MgCuPdAu (Pmmm)

MgCuPdAu was derived from MgPtPdAu (Pmmm) by replacing Pt by Cu.

Structure relaxed by r2SCAN in our DFT code. Relaxed separately: the hybrid HSE06 (our DFT code).

Computing times, on virtual CPUs of a shared AMD EPYC server
Method | k-points | One run
r2SCAN (our DFT code) | 10×10×10 | 58 s on 1 CPU
rMS-RPBEl (VASP) | 10×10×10 | not given
HSE06 (our DFT code) | 8×8×8 | 40 s on 4 CPUs
One run is the wall time to compute the 4-atom cell from scratch, at fixed geometry with those k-points, plus any analysis of its bands, orbitals and charges, which differs between methods.

The plasma energy is the unscreened one, from the bands' slopes on the Fermi surface, which was sampled on a fine grid of its own, and not on the k-mesh. It is not the plasmon's energy, which is shifted by transitions between bands. Among metals that have been measured, Drude fits to optical data mostly come within 10% of such values for simple and noble metals. They are up to about 40% lower for transition metals and their compounds, and lower still for strongly correlated ones. The mean over directions is a root mean square. Spin-orbit coupling can matter with Au: in tests on metals with 5d elements, it lowered the plasma energy by 5% typically and 17% at most. The resistivity is only the part that phonons cause in a perfect, ordered crystal, by the Boltzmann equation with harmonic phonons and no thermal expansion. In tests, half of 74 compounds measured 1.1 to 2 times r2SCAN's value, or 1.2 to 2.1 times PBEsol's, in part from their defects. A quarter measured more, carbides often several times as much, and a few about a third less than was computed. Spin-orbit coupling is left out, and can matter with Au: in tests with Ta, W, Re, Ir and Pt, leaving it out put the resistivity 4 to 36% low. The mean over directions is the inverse of the mean conductivity, and is near a polycrystal's value. HSE06 tends to make a metal's bands too wide and its moments too large, so a GGA is often nearer to measurement.

data_MgCuPdAu
_symmetry_space_group_name_H-M 'Pmmm'
_symmetry_Int_Tables_number 47
_cell_length_a 3.718
_cell_length_b 3.954
_cell_length_c 4.053
_cell_angle_alpha 90
_cell_angle_beta 90
_cell_angle_gamma 90
loop_
_atom_site_label
_atom_site_fract_x
_atom_site_fract_y
_atom_site_fract_z
Mg1 0 0 0
Pd1 0.5 0.5 0
Cu1 0 0.5 0.5
Au1 0.5 0 0.5

Formation energy (eV/atom): r2SCAN gives −0.456, HSE06 gives −0.531
Volume per atom (Å³): r2SCAN gives 14.90, HSE06 gives 15.13
Resistivity from phonons at 300 K (mean over directions), in μΩ cm: r2SCAN gives 4.28
Drude plasma energy (mean over directions), in eV: r2SCAN gives 5.77

It has no band gap in r2SCAN. It has none in HSE06 either. The force field EAM has no result, as it relaxes the crystal to another structure.

At 0 K, r2SCAN finds no imaginary vibration in a supercell of 108 atoms.